Zr3FeCo2Ga3 (P-62m)

Zr3FeCo2Ga3 was built from ZrCoGa (P-62m) by replacing 33.3% of the Co by Fe in an ordered pattern.

Structure relaxed by PBEsol in the program GPAW. Also run on that structure: MN15-L (VASP). Relaxed separately: the machine-learned potential MACE-MPA-0.

Computing times, on virtual CPUs of a shared AMD EPYC server
Method | k-points | One run
PBEsol (GPAW) | 6×6×10 | 2.5 min on 8 CPUs
MN15-L (VASP) | 6×6×10 | not given
MACE-MPA-0 | n/a | under 1 s on 1 CPU
One run is the wall time to compute the 9-atom cell from scratch, at fixed geometry with those k-points, plus any analysis of its bands, orbitals and charges, which differs between methods.

MN15-L is a nonseparable meta-GGA of the Minnesota family, fitted mostly to molecules. The density of states is a broadened average over interpolated bands, and can be 20% or more from the value at the Fermi level itself. The spins were started parallel, and another order may lie lower.

The crystal is hexagonal (P-62m). Its primitive cell in JSON:
{"lattice_angstrom": [[6.9074, 0.0, 0.0], [-3.4537, 5.9819, 0.0], [0.0, 0.0, 3.2936]], "species": ["Fe", "Co", "Co", "Ga", "Ga", "Ga", "Zr", "Zr", "Zr"], "fractional": [[0.0, 0.0, 0.0], [0.6667, 0.3333, 0.5], [0.3333, 0.6667, 0.5], [0.0, 0.266, 0.5], [0.266, 0.0, 0.5], [0.734, 0.734, 0.5], [0.0, 0.5995, 0.0], [0.5995, 0.0, 0.0], [0.4005, 0.4005, 0.0]]}

At 0 K, MACE-MPA-0 finds no imaginary vibration in a supercell of 36 atoms.

Property | Method and value
Formation energy (eV/atom) | PBEsol gives −0.551, MACE-MPA-0 gives −0.508
Spin moment per atom (μB) | PBEsol gives 0.07, MN15-L gives 0.31
Volume per atom (Å³) | PBEsol gives 15.12, MACE-MPA-0 gives 15.59
Bulk modulus (GPa) | MACE-MPA-0 gives 137
Density of states within 0.4 eV of E_F (states/eV per atom) | PBEsol gives 0.79, MN15-L gives 0.82

It has no band gap in PBEsol, and the states at the Fermi level are mainly Co d, Fe d and Zr d.